Hexagonal Li6CSe from first principles

This crystal was built from Na6CTe (P-6m2; itself made from Na3Sb by substitution) by replacing Te by Se, then replacing Na by Li.

Structure relaxed by PBEsol in the program Quantum ESPRESSO. Relaxed separately: the machine-learned potential PET-MAD-S 1.6.

Computing times, on virtual CPUs of a shared server
Method | k-points | One run
PBEsol (Quantum ESPRESSO) | 10×10×5 | 2.1 min on 1 CPU
PET-MAD-S 1.6 | n/a | under 1 s on 1 CPU
One run is the wall time to compute the 8-atom cell from scratch, at fixed geometry with those k-points, plus any analysis of its bands, orbitals and charges, which differs between methods.

A machine-learned potential finds that this structure, once disturbed, distorts and gains at least 31 meV per atom. The density of states is a broadened average over interpolated bands, and can be 20% or more from the value at the Fermi level itself. The formation energy's elemental references include diamond-cubic C.

The crystal is hexagonal (P-6m2). Its primitive cell in extended XYZ format, in Å:
8
Lattice="4.0472 0 0 -2.0236 3.505 0 0 0 7.3329" pbc="T T T"
C 2.024 1.168 3.666
Li 0 2.337 4.72
Li 2.024 1.168 1.607
Li 0 0 0
Li 0 0 3.666
Li 0 2.337 2.612
Li 2.024 1.168 5.726
Se 0 2.337 0

At 0 K, PET-MAD-S 1.6 finds a vibration that is very soft or unstable.

Property | Method and value
Formation energy (eV/atom) | PBEsol gives −0.237, PET-MAD-S 1.6 gives −0.312
Volume per atom (Å³) | PBEsol gives 13.00, PET-MAD-S 1.6 gives 13.31
Bulk modulus (GPa) | PET-MAD-S 1.6 gives 35
Density of states at E_F (states/eV per atom) | PBEsol gives 0.10

It has no band gap in PBEsol, and the states at the Fermi level are mainly C p and Li p. In GPAW, PBEsol gives a volume per atom of 13.30 Å³.